Relaxed structures: Sr2CuGa

In Sr2CuGa, one Sr atom in 14 (site 1 of 2) was replaced by Na, Ca or Zr. All runs used one cell of 28 atoms, in which the atoms and the lattice relaxed.

Sr2CuGa (R3m), relaxed in PBEsol:
{"group": "R3m", "cell": {"a": 4.35, "c": 23.41}, "sites": [["Cu", "3a", 0, 0, 0.4182], ["Ga", "3a", 0, 0, 0.7516], ["Sr", "3a", 0, 0, 0.0004], ["Sr", "3a", 0, 0, 0.1697]]}

Sr2CuGa (R3m), relaxed in HSE06:
{"group": "R3m", "cell": {"a": 4.465, "c": 23.897}, "sites": [["Cu", "3a", 0, 0, 0.5818], ["Ga", "3a", 0, 0, 0.2484], ["Sr", "3a", 0, 0, 0.8314], ["Sr", "3a", 0, 0, 0.9986]]}

Na substituting for Sr (site 1 of 2) in Sr2CuGa (R3m), 1 in 14, relaxed in r2SCAN:
{"group": "R3", "cell": {"a": 11.588, "c": 23.955}, "sites": [["Cu", "3a", 0, 0, 0.5825], ["Cu", "9b", 0.0465, 0.8084, 0.2491], ["Cu", "9b", 0.1428, 0.4291, 0.581], ["Ga", "3a", 0, 0, 0.2486], ["Ga", "9b", 0.0466, 0.8124, 0.915], ["Ga", "9b", 0.1446, 0.4282, 0.2487], ["Na", "3a", 0, 0, 0.9956], ["Sr", "3a", 0, 0, 0.8305], ["Sr", "9b", 0.0504, 0.8114, 0.498], ["Sr", "9b", 0.0507, 0.8095, 0.6657], ["Sr", "9b", 0.1421, 0.4259, 0.9991], ["Sr", "9b", 0.1425, 0.4287, 0.8313]]}

Na substituting for Sr (site 1 of 2) in Sr2CuGa (R3m), 1 in 14, relaxed in PBEsol:
{"group": "R3", "cell": {"a": 11.493, "c": 23.176}, "sites": [["Cu", "3a", 0, 0, 0.5819], ["Cu", "9b", 0.0464, 0.8084, 0.2492], ["Cu", "9b", 0.1424, 0.4286, 0.581], ["Ga", "3a", 0, 0, 0.2488], ["Ga", "9b", 0.0465, 0.8126, 0.9154], ["Ga", "9b", 0.1443, 0.4281, 0.2483], ["Na", "3a", 0, 0, 0.9989], ["Sr", "3a", 0, 0, 0.8297], ["Sr", "9b", 0.05, 0.8098, 0.6666], ["Sr", "9b", 0.0501, 0.8107, 0.4967], ["Sr", "9b", 0.142, 0.4262, 0], ["Sr", "9b", 0.1432, 0.429, 0.83]]}

Na substituting for Sr (site 1 of 2) in Sr2CuGa (R3m), 1 in 14, relaxed in HSE06:
{"group": "R3", "cell": {"a": 11.802, "c": 23.609}, "sites": [["Cu", "3a", 0, 0, 0.4179], ["Cu", "9b", 0.0469, 0.2375, 0.0852], ["Cu", "9b", 0.1421, 0.7135, 0.4175], ["Ga", "3a", 0, 0, 0.7515], ["Ga", "9b", 0.0495, 0.2384, 0.4182], ["Ga", "9b", 0.1453, 0.7132, 0.7515], ["Na", "3a", 0, 0, 0.0041], ["Sr", "3a", 0, 0, 0.1692], ["Sr", "9b", 0.0473, 0.2379, 0.8357], ["Sr", "9b", 0.049, 0.2402, 0.6675], ["Sr", "9b", 0.1431, 0.7166, 0.0009], ["Sr", "9b", 0.1442, 0.7169, 0.1689]]}

Ca substituting for Sr (site 1 of 2) in Sr2CuGa (R3m), 1 in 14, relaxed in r2SCAN:
{"group": "R3", "cell": {"a": 11.604, "c": 23.92}, "sites": [["Ca", "3a", 0, 0, 0.9911], ["Cu", "3a", 0, 0, 0.5822], ["Cu", "9b", 0.0471, 0.809, 0.249], ["Cu", "9b", 0.1435, 0.4296, 0.5822], ["Ga", "3a", 0, 0, 0.2496], ["Ga", "9b", 0.0476, 0.8111, 0.9153], ["Ga", "9b", 0.1428, 0.4278, 0.2485], ["Sr", "3a", 0, 0, 0.8298], ["Sr", "9b", 0.0489, 0.8103, 0.4981], ["Sr", "9b", 0.0495, 0.8092, 0.6659], ["Sr", "9b", 0.142, 0.4263, 0.9996], ["Sr", "9b", 0.1444, 0.43, 0.8308]]}

Ca substituting for Sr (site 1 of 2) in Sr2CuGa (R3m), 1 in 14, relaxed in PBEsol:
{"group": "R3", "cell": {"a": 11.486, "c": 23.281}, "sites": [["Ca", "3a", 0, 0, 0.0074], ["Cu", "3a", 0, 0, 0.4179], ["Cu", "9b", 0.0473, 0.2372, 0.0845], ["Cu", "9b", 0.1424, 0.7137, 0.4177], ["Ga", "3a", 0, 0, 0.7503], ["Ga", "9b", 0.0482, 0.2388, 0.4182], ["Ga", "9b", 0.1442, 0.7142, 0.7512], ["Sr", "3a", 0, 0, 0.1709], ["Sr", "9b", 0.0477, 0.2364, 0.8369], ["Sr", "9b", 0.0489, 0.2402, 0.6662], ["Sr", "9b", 0.1427, 0.7158, 0.9999], ["Sr", "9b", 0.1434, 0.7153, 0.1696]]}

Ca substituting for Sr (site 1 of 2) in Sr2CuGa (R3m), 1 in 14, relaxed in HSE06:
{"group": "R3", "cell": {"a": 11.79, "c": 23.756}, "sites": [["Ca", "3a", 0, 0, 0.9919], ["Cu", "3a", 0, 0, 0.582], ["Cu", "9b", 0.0471, 0.809, 0.2491], ["Cu", "9b", 0.1434, 0.4296, 0.5822], ["Ga", "3a", 0, 0, 0.2496], ["Ga", "9b", 0.0475, 0.8111, 0.9154], ["Ga", "9b", 0.1427, 0.4278, 0.2483], ["Sr", "3a", 0, 0, 0.83], ["Sr", "9b", 0.0488, 0.8101, 0.4981], ["Sr", "9b", 0.0492, 0.8095, 0.6657], ["Sr", "9b", 0.142, 0.4265, 0.9994], ["Sr", "9b", 0.1445, 0.4302, 0.8308]]}

Zr substituting for Sr (site 1 of 2) in Sr2CuGa (R3m), 1 in 14, relaxed in r2SCAN:
{"group": "R3", "cell": {"a": 11.494, "c": 24.121}, "sites": [["Cu", "3a", 0, 0, 0.5846], ["Cu", "9b", 0.0464, 0.8079, 0.2491], ["Cu", "9b", 0.1447, 0.4305, 0.5836], ["Ga", "3a", 0, 0, 0.2532], ["Ga", "9b", 0.0488, 0.8125, 0.9154], ["Ga", "9b", 0.141, 0.4265, 0.2499], ["Sr", "3a", 0, 0, 0.8226], ["Sr", "9b", 0.0494, 0.8108, 0.4991], ["Sr", "9b", 0.0517, 0.8071, 0.6677], ["Sr", "9b", 0.1399, 0.4229, 0.002], ["Sr", "9b", 0.1458, 0.4314, 0.8308], ["Zr", "3a", 0, 0, 0.9673]]}

Zr substituting for Sr (site 1 of 2) in Sr2CuGa (R3m), 1 in 14, relaxed in PBEsol:
{"group": "R3", "cell": {"a": 11.406, "c": 23.357}, "sites": [["Cu", "3a", 0, 0, 0.4158], ["Cu", "9b", 0.0474, 0.2363, 0.0831], ["Cu", "9b", 0.1413, 0.7129, 0.4173], ["Ga", "3a", 0, 0, 0.7458], ["Ga", "9b", 0.0482, 0.2403, 0.4172], ["Ga", "9b", 0.1454, 0.7153, 0.7509], ["Sr", "3a", 0, 0, 0.178], ["Sr", "9b", 0.048, 0.2345, 0.837], ["Sr", "9b", 0.0503, 0.2443, 0.6637], ["Sr", "9b", 0.1408, 0.718, 0.9983], ["Sr", "9b", 0.1441, 0.7167, 0.1687], ["Zr", "3a", 0, 0, 0.0309]]}

Zr substituting for Sr (site 1 of 2) in Sr2CuGa (R3m), 1 in 14, relaxed in HSE06:
{"group": "R3", "cell": {"a": 11.686, "c": 23.837}, "sites": [["Cu", "3a", 0, 0, 0.5834], ["Cu", "9b", 0.0452, 0.8059, 0.2495], ["Cu", "9b", 0.1443, 0.4296, 0.5836], ["Ga", "3a", 0, 0, 0.2549], ["Ga", "9b", 0.0486, 0.8146, 0.9168], ["Ga", "9b", 0.1413, 0.4261, 0.2486], ["Sr", "3a", 0, 0, 0.822], ["Sr", "9b", 0.0506, 0.8095, 0.4987], ["Sr", "9b", 0.0517, 0.8079, 0.6672], ["Sr", "9b", 0.1382, 0.4221, 0.0022], ["Sr", "9b", 0.147, 0.4317, 0.8312], ["Zr", "3a", 0, 0, 0.9673]]}
